Relaxed structures: La3Y5ScGa6

In La3Y5ScGa6, every Y atom was replaced by Mg, Al or Ti. Each began in the structure of La3Y5ScGa6, and the atoms and the lattice relaxed within its symmetry.

La3Y5ScGa6 (F222), relaxed in PBEsol (VASP):
{"group": "F222", "cell": {"a": 6.409, "b": 12.576, "c": 19.228}, "sites": [["Ga", "8f", 0, 0.0968, 0.5], ["Ga", "16k", 0.0056, 0.0976, 0.831], ["La", "4a", 0, 0, 0], ["La", "8g", 0, 0, 0.3327], ["Sc", "4d", 0.25, 0.25, 0.75], ["Y", "4c", 0.25, 0.25, 0.25], ["Y", "8h", 0.25, 0.25, 0.0831], ["Y", "8h", 0.25, 0.25, 0.5855]]}

La3Mg5ScGa6 (F222), held on the lattice of La3Y5ScGa6, relaxed in PBEsol (VASP):
{"group": "F222", "cell": {"a": 6.409, "b": 12.577, "c": 19.227}, "sites": [["Ga", "8f", 0, 0.1017, 0.5], ["Ga", "16k", 0.0159, 0.1032, 0.8313], ["La", "4a", 0, 0, 0], ["La", "8g", 0, 0, 0.3329], ["Mg", "4c", 0.25, 0.25, 0.25], ["Mg", "8h", 0.25, 0.25, 0.0847], ["Mg", "8h", 0.25, 0.25, 0.5822], ["Sc", "4d", 0.25, 0.25, 0.75]]}
